Relaxed structures: Pb2STe

In Pb2STe, every Pb atom was replaced by Ge, Cd or Sn. Each began in the structure of Pb2STe, and the atoms and the lattice relaxed within its symmetry.

Pb2STe (R-3m), relaxed in PW91 (GPAW):
{"group": "R-3m", "cell": {"a": 4.429, "c": 21.713}, "sites": [["Pb", "6c", 0, 0, 0.2584], ["S", "3a", 0, 0, 0], ["Te", "3b", 0, 0, 0.5]]}

Pb2STe (R-3m), relaxed in SCAN (VASP):
{"group": "R-3m", "cell": {"a": 4.4, "c": 21.515}, "sites": [["Pb", "6c", 0, 0, 0.2586], ["S", "3a", 0, 0, 0], ["Te", "3b", 0, 0, 0.5]]}

Pb2STe (R-3m), relaxed in RPBE (SIESTA):
{"group": "R-3m", "cell": {"a": 4.504, "c": 22.087}, "sites": [["Pb", "6c", 0, 0, 0.2583], ["S", "3a", 0, 0, 0], ["Te", "3b", 0, 0, 0.5]]}

Sn2STe (R-3m), relaxed in PW91 (GPAW):
{"group": "R-3m", "cell": {"a": 4.328, "c": 21.073}, "sites": [["S", "3a", 0, 0, 0], ["Sn", "6c", 0, 0, 0.2588], ["Te", "3b", 0, 0, 0.5]]}

Sn2STe (R-3m), relaxed in RPBE (SIESTA):
{"group": "R-3m", "cell": {"a": 4.4, "c": 21.451}, "sites": [["S", "3a", 0, 0, 0], ["Sn", "6c", 0, 0, 0.2586], ["Te", "3b", 0, 0, 0.5]]}
